MoMnB4 (Pmmm)

This crystal was modelled from NbMnB4 (Pmmm; itself made from MoB2 by substitution) by replacing Nb by Mo.

The geometry is from PBEsol (VASP, 520 eV cutoff) under symmetry constraints. Values from the machine-learned potential PET-OMat-S follow a separate relaxation.

Computing times, on virtual CPUs of a shared Intel Xeon (Granite Rapids) server
Method | k-points | One run
PBEsol (VASP) | 11×11×3 | not given
r2SCAN (our DFT code) | 11×11×3 | 3.3 min on 2 CPUs
PET-OMat-S | n/a | under 1 s on 1 CPU
One run is the wall time to compute the 12-atom cell from scratch, at fixed geometry with those k-points, plus any analysis of its bands, orbitals and charges, which differs between methods.

The density of states is a broadened average over interpolated bands, and can be 20% or more from the value at the Fermi level itself. The formation energy's elemental references include antiferromagnetic fcc Mn. Bulk MoMnB4 was computed with one antiparallel order, which can lower its symmetry. At its relaxed geometry under PBEsol, the parallel order ends about 60 meV per magnetic atom higher, and no other order was tried.

Formation energy (eV/atom): PBEsol gives −0.310, PET-OMat-S gives −0.275
Volume per atom (Å³): PBEsol gives 8.11, PET-OMat-S gives 8.27
Bulk modulus (GPa): PET-OMat-S gives 251
Density of states within 0.4 eV of E_F (states/eV per atom): PBEsol gives 0.43

It has no band gap in PBEsol, and the states at the Fermi level are mainly Mn d and Mo d.

At 0 K, PET-OMat-S finds it unstable, with imaginary vibration in a supercell of 48 atoms (down to 116i cm⁻¹).

The crystal is orthorhombic (Pmmm). Its 12-atom cell in JSON:
{"lattice_angstrom": [[0.0, 3.0268, 0.0], [3.0592, 0.0, 0.0], [0.0, 0.0, -10.5074]], "species": ["B", "B", "B", "B", "B", "B", "B", "B", "Mn", "Mn", "Mo", "Mo"], "fractional": [[0.5, 0.5, 0.4197], [0.0, 0.5, 0.3373], [0.0, 0.5, 0.1627], [0.5, 0.5, 0.0803], [0.5, 0.5, 0.9197], [0.0, 0.5, 0.8373], [0.0, 0.5, 0.6627], [0.5, 0.5, 0.5803], [0.0, 0.0, 0.0], [0.0, 0.0, 0.5], [0.5, 0.0, 0.25], [0.5, 0.0, 0.75]]}